Relaxed structures: In2GaAlS6

One point defect at a time was put into In2GaAlS6: S vacancy (site 2 of 2); In vacancy (site 2 of 2); Al-on-In antisite (site 2 of 2). The perfect cell has 30 atoms. Its lattice was held, and the atoms relaxed.

A neutral S vacancy (site 2 of 2) in In2GaAlS6 (R3), 30-atom cell, relaxed in PBEsol (VASP):
29
Lattice="-6.3053 0 0 -3.1526 5.4605 0 0 0 -17.1187" pbc="T T T"
In -6.445 3.684 -16.684
S -2.249 0.272 -15.614
S -5.168 1.756 -15.569
S -2.432 3.495 -15.589
Ga -0.131 0.004 -14.519
Al -3.278 1.793 -14.054
S -4.48 0.086 -12.893
S -1.215 1.531 -12.86
S -4.072 3.757 -12.866
In -6.396 3.557 -11.937
In -3.247 5.444 -10.949
S -5.122 1.993 -10.124
S -8.102 3.595 -9.875
S -5.465 5.27 -9.634
Ga -2.659 1.875 -8.617
Al -6.026 3.241 -8.459
S -4.011 3.073 -7.171
S -7.238 1.911 -7.075
In -8.411 5.231 -6.851
In -3.277 1.961 -4.824
S -5.163 5.371 -4.34
S -5.639 1.818 -4.19
S -8.481 4.058 -4.219
Ga -6.392 3.789 -3.059
Al -0.145 0.127 -2.727
S -7.294 2.005 -1.486
S -4.51 3.9 -1.469
S -7.539 5.311 -1.448
In -3.299 1.898 -0.49

A neutral In vacancy (site 2 of 2) in In2GaAlS6 (R3), 30-atom cell, relaxed in PBEsol (VASP):
29
Lattice="-6.3053 0 0 -3.1526 5.4605 0 0 0 -17.1187" pbc="T T T"
In -6.305 3.64 -16.603
S -2.081 0.246 -15.618
S -5.052 1.68 -15.618
S -2.325 3.535 -15.618
Ga 0 0 -14.247
Al -3.153 1.82 -14.099
S -4.342 0.203 -12.848
S -1.157 1.599 -12.848
S -3.959 3.659 -12.848
In -6.305 3.64 -11.842
S -5.367 1.986 -9.905
S -8.207 3.655 -9.905
S -5.342 5.28 -9.905
Ga -3.153 1.82 -9.04
Al -6.305 3.64 -8.411
S -3.999 0.113 -7.218
S -1.251 1.941 -7.218
S -4.208 3.407 -7.218
In 0 0 -6.218
In -3.153 1.82 -5.328
S -5.448 1.677 -4.205
S -8.434 3.879 -4.205
S -5.034 5.365 -4.205
Ga -6.305 3.64 -3.095
Al 0 0 -2.651
S -7.136 1.922 -1.48
S -4.402 3.78 -1.48
S -7.378 5.219 -1.48
In -3.153 1.82 -0.472

A neutral Al-on-In antisite (site 2 of 2) in In2GaAlS6 (R3), 30-atom cell, relaxed in PBEsol (VASP):
30
Lattice="-6.3053 0 0 -3.1526 5.4605 0 0 0 -17.1187" pbc="T T T"
In -6.305 3.64 -16.657
S -2.148 0.247 -15.548
S -5.017 1.737 -15.548
S -2.292 3.476 -15.548
Ga 0 0 -14.484
Al -3.153 1.82 -13.957
S -4.451 0.139 -12.793
S -1.047 1.536 -12.793
S -3.959 3.785 -12.793
In -6.305 3.64 -11.818
Al 0 0 -11.086
S -5.365 1.924 -9.953
S -8.262 3.685 -9.953
S -5.289 5.313 -9.953
Ga -3.153 1.82 -8.885
Al -6.305 3.64 -8.421
S -3.964 0.104 -7.241
S -1.261 1.976 -7.241
S -4.233 3.38 -7.241
In 0 0 -6.267
In -3.153 1.82 -5.289
S -5.464 1.67 -4.225
S -8.433 3.897 -4.225
S -5.019 5.355 -4.225
Ga -6.305 3.64 -3.106
Al 0 0 -2.663
S -7.139 1.921 -1.472
S -4.399 3.778 -1.472
S -7.378 5.222 -1.472
In -3.153 1.82 -0.451
